Ni2Cu7Sn3 (P3m1)

The starting structure is that of Cu3Sn (Fm-3m), with 2/9 of the Cu replaced by Ni in one ordered arrangement.

r2SCAN: meta-GGA DFT (VASP), gave the structure
PBEsol: plane-wave DFT (GPAW), relaxed for itself
PET-OMat-S: machine-learned potential, relaxed for itself

Computing times, on virtual CPUs of a shared Intel Xeon server
Method | k-points | One run
r2SCAN (VASP) | 9×9×3 | not given
PBEsol (GPAW) | 9×9×3 | 2 min on 8 CPUs
OFR2 (VASP) | 9×9×3 | not given
PET-OMat-S | n/a | under 1 s on 1 CPU
One run is the wall time to compute the 12-atom cell from scratch, at fixed geometry with those k-points, plus any analysis of its bands, orbitals and charges, which differs between methods.

A machine-learned potential finds that this structure, once disturbed, distorts and gains at least 33 meV per atom. The properties listed below are for a state with no moment on Ni. Optical values are for the mean permittivity over polarisations, from direct transitions, broadened by 0.1 eV or more, and lack excitons, local fields and phonons. They have a k-mesh of their own (12×12×4), which can leave them a few per cent off. Free electrons have Gaussian fillings of 0.2 eV here, and an assumed damping of 0.1 eV. In tests on known metals, the reflectance of orange or red light was typically 5 points off, but up to 30 in coloured ones such as copper and gold. In tests on known crystals, the index and extinction at 193 nm were typically 0.1 off, and at times 0.6.

Trigonal, P3m1 (No. 156), with a = 4.251 Å, c = 10.486 Å
Ni 1c (2/3, 1/3, 0.4173), 1b (1/3, 2/3, 0.0771)
Cu 1b (1/3, 2/3, 0.8296), 1a (0, 0, 0.7570), 1c (2/3, 1/3, 0.9159), 1a (0, 0, 0.5015), 1b (1/3, 2/3, 0.5767), 1c (2/3, 1/3, 0.1687), 1a (0, 0, 0.2560)
Sn 1a (0, 0, 0.0089), 1c (2/3, 1/3, 0.6630), 1b (1/3, 2/3, 0.3284)

Formation energy (eV/atom): r2SCAN gives 0.011, PBEsol gives −0.047, PET-OMat-S gives −0.014
Volume per atom (Å³): r2SCAN gives 13.67, PBEsol gives 13.51, PET-OMat-S gives 14.05
Reflectance at 589 nm (%): r2SCAN gives 44.8, PBEsol gives 50.9
Refractive index at 589 nm: r2SCAN gives 2.73, PBEsol gives 2.97
Extinction coefficient at 193 nm: r2SCAN gives 2.19, PBEsol gives 2.29

It has no band gap in r2SCAN, and the states at the Fermi level are mainly Ni d and Cu d. TM in the program VASP has no result, as its relaxation didn't settle in 14 steps.

At 0 K, PET-OMat-S finds it unstable, with imaginary vibration in a supercell of 48 atoms (down to 41i cm⁻¹).